Relaxed structures: Ba2HfZrO6

The amount of N in Ba2HfZrO6 was varied, by putting it in place of one O atom (next to 1 Hf and 1 Zr) in cells of 20 and 10 atoms. In each cell the atoms and the lattice relaxed.

N substituting for O (next to 1 Hf and 1 Zr) in Ba2HfZrO6 (P4/mmm), 8.33% N, spin-polarized, relaxed in PBEsol (VASP):
20
Lattice="-4.1691 4.1691 0 -4.1691 -4.1691 0 4.1691 0 8.4426" pbc="T T T"
O -4.169 -2.085 0.015
O -6.254 0 0.015
Hf -4.169 0 0.039
O -2.084 0 0.015
O -4.169 2.085 0.015
Ba -2.085 -2.085 2.103
O -4.169 0 2.127
O 0 0 2.062
Ba -2.085 2.085 2.103
O -4.169 -2.083 4.206
O -6.252 0 4.206
Zr -4.169 0 4.226
O -2.086 0 4.206
Zr 0 0 4.183
O -4.169 2.083 4.206
Ba -2.085 -2.085 6.34
O -4.169 0 6.349
N 0 0 6.345
Ba -2.085 2.085 6.34
Hf -4.169 0 8.439

N substituting for O (next to 1 Hf and 1 Zr) in Ba2HfZrO6 (P4/mmm), 16.7% N, spin-polarized, relaxed in PBEsol (VASP):
10
Lattice="4.1694 0 0 0 4.1694 0 0 0 8.5196" pbc="T T T"
Hf 0 0 0.03
O 2.085 0 0.025
O 0 2.085 0.025
O 0 0 2.113
Ba 2.085 2.085 2.124
Zr 0 0 4.234
O 2.085 0 4.234
O 0 2.085 4.234
N 0 0 6.404
Ba 2.085 2.085 6.398
